Monoclinic In2MnFeO6 from first principles

The starting structure is that of Sc2MnNiO6 (P21/c), with Mn replaced by Fe, Sc replaced by In, and Ni replaced by Mn.

Method
VASP relaxed the atoms and the lattice in PBE+U, with PBE PAW potentials (O, Mn_pv, Fe_pv, In_d), a 520 eV cutoff, Gaussian smearing of 0.05 eV, U = 3.9 eV on Mn d, U = 5.3 eV on Fe d and 5×4×3 k-points along the computed cell's own vectors. r2SCAN was run once at that geometry, with no U, from the same starting spins. The spins are collinear and spin–orbit coupling is left out, so no moment has an orbital part. An atom's moment is the part within a sphere round it, so the atoms' moments needn't add up to the cell's. In a test, such moments on V to Ni lay typically 0.2 to 0.4 μB from measured ordered moments. In a test, a search of spin orders like the one below ended with antiparallel spins for three in four known antiferromagnets, and with parallel ones for seven in eight ferromagnets.

Computing times, on virtual CPUs of a shared Intel Xeon server
Method | k-points | Work | Runs | Total CPU time
PBE+U (VASP) | 5×4×3 | 1 cell of 20 atoms, relaxed | 6 | 2.4 h
r2SCAN (VASP) | 5×4×3 | 1 cell of 20 atoms, fixed geometry | 1 | 68 min
A total includes any relaxation, mostly from another method's geometry, and further runs for band edges, spin states, other properties or references, whose cells and meshes can differ.

The PBE+U formation energy is against the pure elements, each relaxed by the same method but with no U on Mn or Fe. It includes the fitted corrections of Wang et al. (2021) that the Materials Project uses: −0.687 eV for each O, −1.668 eV for each Mn and −2.256 eV for each Fe. In a test on known compounds, such values lay typically 0.05 eV per atom from measured enthalpies, and over 0.18 in one case of ten. It doesn't show whether the crystal is stable against other compounds.

Structure
The crystal is monoclinic (P21/c). Its 20-atom cell in extended XYZ format, in Å:
20
Lattice="5.1935 0 0.0506 0 5.395 0 -5.0119 0 8.1187" pbc="T T T"
O 0.749 3.074 2.196
O -1.757 5.019 6.255
O -0.567 2.321 5.973
O 1.939 0.376 1.914
O 1.702 1.593 4.619
O 4.208 1.104 0.559
O -1.52 3.802 3.551
O -4.026 4.291 7.61
O -0.995 1.079 3.382
O -3.501 1.618 7.442
O 1.177 4.316 4.787
O 3.683 3.777 0.728
Mn 0 2.697 0
Mn -2.506 0 4.059
Fe 0.091 2.697 4.085
Fe 2.597 0 0.025
In 2.775 2.392 2.148
In 0.269 0.305 6.207
In -2.593 3.003 6.022
In -0.087 5.09 1.962

Spin moments in μB, in the same order of atoms:
PBE+U: −0.05 0.05 −0.05 0.05 −0.04 0.04 −0.04 0.04 −0.02 0.02 −0.02 0.02 3.91 −3.91 −4.29 4.29 0.00 0.00 0.00 0.00
r2SCAN: −0.06 0.06 −0.06 0.06 −0.08 0.08 −0.08 0.08 −0.06 0.06 −0.06 0.06 3.78 −3.78 −4.10 4.11 0.00 0.00 0.00 0.00

Results
Net spin moment of the 20-atom cell: PBE+U gives 0.00 μB, r2SCAN gives 0.01 μB
Formation energy: PBE+U gives −1.871 eV/atom
Volume: PBE+U gives 11.44 Å³ per atom

In PBE+U the state given has antiparallel spins that cancel, and a gap at the computed k-points. Its spins started with sizes of 5 μB on Mn and 5 μB on Fe. The crystal was first relaxed from a start with parallel spins, and two other patterns of signs were then tried at that geometry. The lower lay 35 meV per atom of Fe or Mn below the first state, so it was relaxed in its turn and is the one given. The first had parallel spins, with a net moment of 18.00 μB for this cell. An order that wasn't tried may lie lower. The relaxation kept the symmetry of the atoms and their starting spins. Any distortions of under 0.02 Å were then averaged out.